Crystal record: KHg2F5 (Immm)

KHg2F5 was built from KCd2F5 (Immm) by replacing Cd by Hg.

The geometry is from r2SCAN (VASP, 520 eV cutoff) under symmetry constraints. Single-point runs followed with the hybrid HSE06 (VASP). Values from PBEsol (Quantum ESPRESSO) and the machine-learned potential PET-MAD-S 1.6 follow a separate relaxation.

Computing times, on virtual CPUs of a shared AMD EPYC server
Method | k-points | One run
r2SCAN (VASP) | 7×7×7 | not given
r2SCAN (GPAW) | 7×7×7 | 10 min on 8 CPUs
PBEsol (Quantum ESPRESSO) | 7×7×7 | not given
rSCAN (VASP) | 7×7×7 | not given
HSE06 (VASP) | 4×4×4 | not given
HSE06+BSE (VASP) | 6×6×6 | not given
PET-MAD-S 1.6 | n/a | under 1 s on 1 CPU
One run is the wall time to compute the 8-atom cell from scratch, at fixed geometry with those k-points, plus any analysis of its bands, orbitals and charges, which differs between methods. The time of a method with +BSE in its name includes its semilocal bands and screening, but not the run whose gap it borrows.

Spin-orbit coupling is left out of the properties listed below, though the crystal holds Hg.

data_KHg2F5
_symmetry_space_group_name_H-M 'Immm'
_symmetry_Int_Tables_number 71
_cell_length_a 3.539
_cell_length_b 5.937
_cell_length_c 11.778
_cell_angle_alpha 90
_cell_angle_beta 90
_cell_angle_gamma 90
loop_
_atom_site_label
_atom_site_fract_x
_atom_site_fract_y
_atom_site_fract_z
F1 0 0.5 0
F2 0 0.272 0.3474
K1 0 0 0
Hg1 0 0.5 0.1873

Hg has 7 F at 2.21 to 2.43 Å.

Property | r2SCAN | HSE06 | PBEsol | PET-MAD-S 1.6
Band gap (eV) | 1.89 | 3.17 | 1.33 | n/a
Formation energy (eV/atom) | −1.948 | n/a | −1.743 | −1.964
Volume per atom (Å³) | 15.47 | n/a | 15.36 | 15.50
Bulk modulus (GPa) | n/a | n/a | n/a | 53
Harmonic-mean electron mass (m_e) | 0.447 | n/a | 0.418 | n/a

In r2SCAN the gap is indirect; the valence edge is mainly F p and Hg d; the conduction edge is mainly Hg s. In GPAW, r2SCAN gives a band gap of 2.07 eV. Excitons were added by the Bethe-Salpeter equation (HSE06+BSE, in VASP), on r2SCAN bands moved rigidly to the gap of HSE06. In tests, such excitons' binding energies lay 10 to 90% above those of published calculations. The ions are held still. In a polar crystal their screening weakens the real binding, at times severalfold if it is well under 1 eV. The equation's k-mesh and limited bands can put its refractive index 5% off, or 10% near the absorption edge. HSE06's gap is often 1 to 3 eV too narrow in a wide-gap crystal, and about 1 eV in a thin film, which puts the excitons too low by as much, and an index up to 15% too high. In HSE06+BSE, the lowest direct exciton's binding energy is 0.88 eV and the mean refractive index at 589 nm is 1.87. The binding energy counts from the smallest direct gap, and that exciton is dark or weak.

At 0 K, PET-MAD-S 1.6 finds it unstable, with imaginary vibration at the zone centre (down to 42i cm⁻¹).